Relaxed structures: Ca2MgNi2

Films of Ca2MgNi2 with (100) faces were cut to different thicknesses. Each has the bulk's composition, and bare surfaces. Indices refer to the conventional cell of the ordered crystal (Immm). The in-plane lattice was held at the bulk's, and all atoms relaxed.

Ca2MgNi2 (Immm), relaxed in PBEsol (our DFT code):
{"group": "Immm", "cell": {"a": 4.133, "b": 5.606, "c": 8.749}, "sites": [["Ca", "4i", 0, 0, 0.298], ["Mg", "2b", 0, 0.5, 0.5], ["Ni", "4g", 0, 0.2908, 0]]}

Ca2MgNi2 (Immm), relaxed in r2SCAN+rVV10 (our DFT code):
{"group": "Immm", "cell": {"a": 4.138, "b": 5.647, "c": 8.835}, "sites": [["Ca", "4i", 0, 0, 0.2979], ["Mg", "2b", 0, 0.5, 0.5], ["Ni", "4g", 0, 0.2928, 0]]}

Ca2MgNi2 (Immm), relaxed in WC (SIESTA):
{"group": "Immm", "cell": {"a": 4.145, "b": 5.56, "c": 8.776}, "sites": [["Ca", "4i", 0, 0, 0.2973], ["Mg", "2b", 0, 0.5, 0.5], ["Ni", "4g", 0, 0.2892, 0]]}

The (100) surface of Ca2MgNi2 (Immm), 6.2 Å film, relaxed in r2SCAN (our DFT code):
15
Lattice="8.8863 0 0 0 5.674 0 0 0 17.133" pbc="T T F"
Ca 2.026 2.837 6.382
Ca 6.86 2.837 6.382
Ni 4.443 1.192 6.637
Ni 4.443 4.482 6.637
Mg 0 0 6.681
Ca 2.711 0 8.566
Ca 6.175 0 8.566
Ni 0 1.715 8.566
Mg 4.443 2.837 8.566
Ni 0 3.959 8.566
Mg 0 0 10.452
Ni 4.443 1.192 10.496
Ni 4.443 4.482 10.496
Ca 2.026 2.837 10.751
Ca 6.86 2.837 10.751

The (100) surface of Ca2MgNi2 (Immm), 6.2 Å film, relaxed in PBEsol (our DFT code):
15
Lattice="8.7492 0 0 0 5.6062 0 0 0 17.133" pbc="T T F"
Ca 1.993 2.803 6.394
Ca 6.756 2.803 6.394
Mg 0 0 6.642
Ni 4.375 1.187 6.638
Ni 4.375 4.419 6.638
Ca 2.657 0 8.566
Ca 6.092 0 8.566
Ni 0 1.677 8.566
Mg 4.375 2.803 8.566
Ni 0 3.93 8.566
Mg 0 0 10.491
Ni 4.375 1.187 10.495
Ni 4.375 4.419 10.495
Ca 1.993 2.803 10.739
Ca 6.756 2.803 10.739

The (100) surface of Ca2MgNi2 (Immm), 6.2 Å film, relaxed in r2SCAN+rVV10 (our DFT code):
15
Lattice="8.8346 0 0 0 5.6473 0 0 0 17.133" pbc="T T F"
Ca 2.017 2.824 6.372
Ca 6.817 2.824 6.372
Ni 4.417 1.188 6.64
Ni 4.417 4.459 6.64
Mg 0 0 6.668
Ca 2.687 0 8.566
Ca 6.148 0 8.566
Ni 0 1.702 8.566
Mg 4.417 2.824 8.566
Ni 0 3.945 8.566
Mg 0 0 10.465
Ni 4.417 1.188 10.493
Ni 4.417 4.459 10.493
Ca 2.017 2.824 10.761
Ca 6.817 2.824 10.761

The (100) surface of Ca2MgNi2 (Immm), 6.2 Å film, relaxed in WC (SIESTA):
15
Lattice="8.7758 0 0 0 5.5606 0 0 0 17.133" pbc="T T F"
Ca 1.991 2.78 6.426
Ca 6.785 2.78 6.426
Mg 0 0 6.604
Ni 4.388 1.182 6.639
Ni 4.388 4.378 6.639
Ca 2.658 0 8.566
Ca 6.117 0 8.566
Ni 0 1.648 8.566
Mg 4.388 2.78 8.566
Ni 0 3.912 8.566
Mg 0 0 10.529
Ni 4.388 1.182 10.494
Ni 4.388 4.378 10.494
Ca 1.991 2.78 10.707
Ca 6.785 2.78 10.707

The (100) surface of Ca2MgNi2 (Immm), 8.3 Å film, relaxed in r2SCAN (our DFT code):
20
Lattice="8.8863 0 0 0 5.674 0 0 0 19.1994" pbc="T T F"
Ca 2.071 2.837 6.411
Ca 6.815 2.837 6.411
Mg 0 0 6.493
Ni 4.443 1.197 6.814
Ni 4.443 4.477 6.814
Ni 0 1.7 8.327
Ni 0 3.974 8.327
Ca 2.675 0 8.599
Ca 6.211 0 8.599
Mg 4.443 2.837 8.787
Mg 0 0 10.412
Ca 1.768 2.837 10.6
Ca 7.118 2.837 10.6
Ni 4.443 1.137 10.872
Ni 4.443 4.537 10.872
Ni 0 1.64 12.385
Ni 0 4.034 12.385
Mg 4.443 2.837 12.706
Ca 2.372 0 12.788
Ca 6.514 0 12.788

The (100) surface of Ca2MgNi2 (Immm), 8.3 Å film, relaxed in PBEsol (our DFT code):
20
Lattice="8.7492 0 0 0 5.6062 0 0 0 19.1994" pbc="T T F"
Ca 2.034 2.803 6.424
Ca 6.716 2.803 6.424
Mg 0 0 6.463
Ni 4.375 1.194 6.808
Ni 4.375 4.412 6.808
Ni 0 1.662 8.344
Ni 0 3.944 8.344
Ca 2.628 0 8.598
Ca 6.121 0 8.598
Mg 4.375 2.803 8.782
Mg 0 0 10.418
Ca 1.746 2.803 10.602
Ca 7.003 2.803 10.602
Ni 4.375 1.141 10.856
Ni 4.375 4.465 10.856
Ni 0 1.609 12.392
Ni 0 3.997 12.392
Mg 4.375 2.803 12.737
Ca 2.341 0 12.775
Ca 6.408 0 12.775

The (100) surface of Ca2MgNi2 (Immm), 8.3 Å film, relaxed in r2SCAN+rVV10 (our DFT code):
20
Lattice="8.8346 0 0 0 5.6473 0 0 0 19.1994" pbc="T T F"
Ca 2.063 2.824 6.4
Ca 6.772 2.824 6.4
Mg 0 0 6.484
Ni 4.417 1.193 6.817
Ni 4.417 4.454 6.817
Ni 0 1.688 8.331
Ni 0 3.96 8.331
Ca 2.653 0 8.601
Ca 6.181 0 8.601
Mg 4.417 2.824 8.785
Mg 0 0 10.414
Ca 1.764 2.824 10.599
Ca 7.071 2.824 10.599
Ni 4.417 1.136 10.868
Ni 4.417 4.511 10.868
Ni 0 1.631 12.383
Ni 0 4.017 12.383
Mg 4.417 2.824 12.716
Ca 2.355 0 12.799
Ca 6.48 0 12.799

The (100) surface of Ca2MgNi2 (Immm), 8.3 Å film, relaxed in WC (SIESTA):
20
Lattice="8.7758 0 0 0 5.5606 0 0 0 19.1994" pbc="T T F"
Mg 0 0 6.443
Ca 2.032 2.78 6.449
Ca 6.744 2.78 6.449
Ni 4.388 1.192 6.807
Ni 4.388 4.369 6.807
Ni 0 1.637 8.34
Ni 0 3.924 8.34
Ca 2.635 0 8.6
Ca 6.141 0 8.6
Mg 4.388 2.78 8.778
Mg 0 0 10.421
Ca 1.753 2.78 10.6
Ca 7.023 2.78 10.6
Ni 4.388 1.143 10.859
Ni 4.388 4.417 10.859
Ni 0 1.589 12.393
Ni 0 3.972 12.393
Ca 2.356 0 12.75
Ca 6.42 0 12.75
Mg 4.388 2.78 12.756

The (100) surface of Ca2MgNi2 (Immm), 10.3 Å film, relaxed in r2SCAN (our DFT code):
25
Lattice="8.8863 0 0 0 5.674 0 0 0 21.2659" pbc="T T F"
Ca 2.067 2.837 6.403
Ca 6.82 2.837 6.403
Mg 0 0 6.572
Ni 4.443 1.182 6.738
Ni 4.443 4.492 6.738
Ni 0 1.692 8.448
Ni 0 3.982 8.448
Ca 2.655 0 8.57
Ca 6.232 0 8.57
Mg 4.443 2.837 8.655
Mg 0 0 10.633
Ni 4.443 1.165 10.633
Ca 1.761 2.837 10.633
Ca 7.125 2.837 10.633
Ni 4.443 4.509 10.633
Mg 4.443 2.837 12.611
Ca 2.655 0 12.696
Ca 6.232 0 12.696
Ni 0 1.692 12.818
Ni 0 3.982 12.818
Ni 4.443 1.182 14.528
Ni 4.443 4.492 14.528
Mg 0 0 14.694
Ca 2.067 2.837 14.863
Ca 6.82 2.837 14.863

The (100) surface of Ca2MgNi2 (Immm), 10.3 Å film, relaxed in PBEsol (our DFT code):
25
Lattice="8.7492 0 0 0 5.6062 0 0 0 21.2659" pbc="T T F"
Ca 2.029 2.803 6.42
Ca 6.72 2.803 6.42
Mg 0 0 6.546
Ni 4.375 1.179 6.734
Ni 4.375 4.427 6.734
Ni 0 1.653 8.462
Ni 0 3.953 8.462
Ca 2.61 0 8.571
Ca 6.14 0 8.571
Mg 4.375 2.803 8.658
Mg 0 0 10.633
Ni 4.375 1.161 10.633
Ca 1.738 2.803 10.633
Ca 7.012 2.803 10.633
Ni 4.375 4.445 10.633
Mg 4.375 2.803 12.608
Ca 2.61 0 12.695
Ca 6.14 0 12.695
Ni 0 1.653 12.804
Ni 0 3.953 12.804
Ni 4.375 1.179 14.532
Ni 4.375 4.427 14.532
Mg 0 0 14.72
Ca 2.029 2.803 14.846
Ca 6.72 2.803 14.846

The (100) surface of Ca2MgNi2 (Immm), 10.3 Å film, relaxed in r2SCAN+rVV10 (our DFT code):
25
Lattice="8.8346 0 0 0 5.6473 0 0 0 21.2659" pbc="T T F"
Ca 2.056 2.824 6.395
Ca 6.778 2.824 6.395
Mg 0 0 6.563
Ni 4.417 1.178 6.743
Ni 4.417 4.469 6.743
Ni 0 1.679 8.452
Ni 0 3.968 8.452
Ca 2.633 0 8.573
Ca 6.202 0 8.573
Mg 4.417 2.824 8.657
Mg 0 0 10.633
Ni 4.417 1.162 10.633
Ca 1.754 2.824 10.633
Ca 7.081 2.824 10.633
Ni 4.417 4.485 10.633
Mg 4.417 2.824 12.609
Ca 2.633 0 12.693
Ca 6.202 0 12.693
Ni 0 1.679 12.814
Ni 0 3.968 12.814
Ni 4.417 1.178 14.523
Ni 4.417 4.469 14.523
Mg 0 0 14.703
Ca 2.056 2.824 14.871
Ca 6.778 2.824 14.871

The (100) surface of Ca2MgNi2 (Immm), 10.3 Å film, relaxed in WC (SIESTA):
25
Lattice="8.7758 0 0 0 5.5606 0 0 0 21.2659" pbc="T T F"
Ca 2.031 2.78 6.443
Ca 6.745 2.78 6.443
Mg 0 0 6.517
Ni 4.388 1.174 6.73
Ni 4.388 4.387 6.73
Ni 0 1.626 8.455
Ni 0 3.935 8.455
Ca 2.616 0 8.569
Ca 6.16 0 8.569
Mg 4.388 2.78 8.649
Mg 0 0 10.633
Ni 4.388 1.163 10.633
Ca 1.751 2.78 10.633
Ca 7.025 2.78 10.633
Ni 4.388 4.397 10.633
Mg 4.388 2.78 12.617
Ca 2.616 0 12.697
Ca 6.16 0 12.697
Ni 0 1.626 12.811
Ni 0 3.935 12.811
Ni 4.388 1.174 14.536
Ni 4.388 4.387 14.536
Mg 0 0 14.748
Ca 2.031 2.78 14.823
Ca 6.745 2.78 14.823

The (100) surface of Ca2MgNi2 (Immm), 12.4 Å film, relaxed in r2SCAN (our DFT code):
30
Lattice="8.8863 0 0 0 5.674 0 0 0 23.3324" pbc="T T F"
Ca 2.064 2.837 6.379
Ca 6.822 2.837 6.379
Mg 0 0 6.516
Ni 4.443 1.183 6.753
Ni 4.443 4.491 6.753
Ni 0 1.693 8.4
Ni 0 3.981 8.4
Ca 2.659 0 8.566
Ca 6.228 0 8.566
Mg 4.443 2.837 8.673
Mg 0 0 10.525
Ca 1.781 2.837 10.604
Ca 7.106 2.837 10.604
Ni 4.443 1.173 10.723
Ni 4.443 4.501 10.723
Ni 0 1.664 12.61
Ni 0 4.01 12.61
Ca 2.662 0 12.729
Ca 6.224 0 12.729
Mg 4.443 2.837 12.808
Mg 0 0 14.659
Ca 1.784 2.837 14.766
Ca 7.102 2.837 14.766
Ni 4.443 1.144 14.933
Ni 4.443 4.53 14.933
Ni 0 1.654 16.579
Ni 0 4.02 16.579
Mg 4.443 2.837 16.816
Ca 2.379 0 16.954
Ca 6.507 0 16.954

The (100) surface of Ca2MgNi2 (Immm), 12.4 Å film, relaxed in PBEsol (our DFT code):
30
Lattice="8.7492 0 0 0 5.6062 0 0 0 23.3324" pbc="T T F"
Ca 2.026 2.803 6.405
Ca 6.723 2.803 6.405
Mg 0 0 6.497
Ni 4.375 1.182 6.757
Ni 4.375 4.425 6.757
Ni 0 1.655 8.417
Ni 0 3.951 8.417
Ca 2.613 0 8.573
Ca 6.136 0 8.573
Mg 4.375 2.803 8.685
Mg 0 0 10.533
Ca 1.756 2.803 10.609
Ca 6.993 2.803 10.609
Ni 4.375 1.172 10.721
Ni 4.375 4.434 10.721
Ni 0 1.631 12.611
Ni 0 3.975 12.611
Ca 2.619 0 12.723
Ca 6.13 0 12.723
Mg 4.375 2.803 12.799
Mg 0 0 14.648
Ca 1.762 2.803 14.759
Ca 6.987 2.803 14.759
Ni 4.375 1.148 14.915
Ni 4.375 4.459 14.915
Ni 0 1.622 16.576
Ni 0 3.985 16.576
Mg 4.375 2.803 16.835
Ca 2.349 0 16.928
Ca 6.4 0 16.928

The (100) surface of Ca2MgNi2 (Immm), 12.4 Å film, relaxed in r2SCAN+rVV10 (our DFT code):
30
Lattice="8.8346 0 0 0 5.6473 0 0 0 23.3324" pbc="T T F"
Ca 2.054 2.824 6.374
Ca 6.781 2.824 6.374
Mg 0 0 6.512
Ni 4.417 1.18 6.761
Ni 4.417 4.468 6.761
Ni 0 1.681 8.406
Ni 0 3.966 8.406
Ca 2.637 0 8.571
Ca 6.198 0 8.571
Mg 4.417 2.824 8.677
Mg 0 0 10.528
Ca 1.774 2.824 10.605
Ca 7.061 2.824 10.605
Ni 4.417 1.171 10.723
Ni 4.417 4.476 10.723
Ni 0 1.652 12.61
Ni 0 3.995 12.61
Ca 2.643 0 12.727
Ca 6.191 0 12.727
Mg 4.417 2.824 12.804
Mg 0 0 14.655
Ca 1.78 2.824 14.761
Ca 7.054 2.824 14.761
Ni 4.417 1.142 14.926
Ni 4.417 4.505 14.926
Ni 0 1.644 16.572
Ni 0 4.003 16.572
Mg 4.417 2.824 16.821
Ca 2.364 0 16.958
Ca 6.471 0 16.958

The (100) surface of Ca2MgNi2 (Immm), 12.4 Å film, relaxed in WC (SIESTA):
30
Lattice="8.7758 0 0 0 5.5606 0 0 0 23.3324" pbc="T T F"
Ca 2.03 2.78 6.419
Ca 6.746 2.78 6.419
Mg 0 0 6.461
Ni 4.388 1.176 6.751
Ni 4.388 4.385 6.751
Ni 0 1.629 8.402
Ni 0 3.932 8.402
Ca 2.616 0 8.566
Ca 6.16 0 8.566
Mg 4.388 2.78 8.674
Mg 0 0 10.529
Ca 1.769 2.78 10.605
Ca 7.007 2.78 10.605
Ni 4.388 1.17 10.72
Ni 4.388 4.391 10.72
Ni 0 1.611 12.612
Ni 0 3.95 12.612
Ca 2.619 0 12.727
Ca 6.157 0 12.727
Mg 4.388 2.78 12.803
Mg 0 0 14.658
Ca 1.772 2.78 14.766
Ca 7.003 2.78 14.766
Ni 4.388 1.151 14.931
Ni 4.388 4.409 14.931
Ni 0 1.604 16.581
Ni 0 3.956 16.581
Ca 2.358 0 16.914
Ca 6.418 0 16.914
Mg 4.388 2.78 16.871
